Relaxed structures: Mo2S2SeTe

One point defect at a time was put into Mo2S2SeTe: Mo vacancy (next to 3 S and 3 Te); S-on-Mo antisite (next to 3 S and 3 Se); Te vacancy. The perfect cell has 24 atoms. Its lattice was held, and the atoms relaxed.

A neutral Mo vacancy (next to 3 S and 3 Te) in Mo2S2SeTe (P3m1), 24-atom cell, relaxed in PBE+D3(BJ) (VASP):
{"group": "P3m1", "cell": {"a": 6.529, "c": 12.664}, "sites": [["Mo", "1a", 0, 0, 0.2332], ["Mo", "3d", 0.0002, 0.5001, 0.2344], ["Mo", "3d", 0.1724, 0.3448, 0.7811], ["S", "1a", 0, 0, 0.8922], ["S", "1c", "2/3", "1/3", 0.1152], ["S", "3d", 0.1673, 0.3347, 0.1145], ["S", "3d", 0.5101, 0.0201, 0.8826], ["Se", "1c", "2/3", "1/3", 0.3678], ["Se", "3d", 0.166, 0.332, 0.368], ["Te", "1a", 0, 0, 0.6297], ["Te", "3d", 0.5016, 0.0032, 0.6164]]}

A neutral S-on-Mo antisite (next to 3 S and 3 Se) in Mo2S2SeTe (P3m1), 24-atom cell, relaxed in PBE+D3(BJ) (VASP):
{"group": "P3m1", "cell": {"a": 6.529, "c": 12.664}, "sites": [["Mo", "1c", "2/3", "1/3", 0.772], ["Mo", "3d", 0.0043, 0.5021, 0.2438], ["Mo", "3d", 0.1669, 0.3338, 0.772], ["S", "1a", 0, 0, 0.1755], ["S", "1a", 0, 0, 0.8892], ["S", "1c", "2/3", "1/3", 0.1278], ["S", "3d", 0.1757, 0.3514, 0.1153], ["S", "3d", 0.5002, 0.0004, 0.8892], ["Se", "1c", "2/3", "1/3", 0.375], ["Se", "3d", 0.1667, 0.3334, 0.3758], ["Te", "1a", 0, 0, 0.6187], ["Te", "3d", 0, 0.5, 0.6179]]}
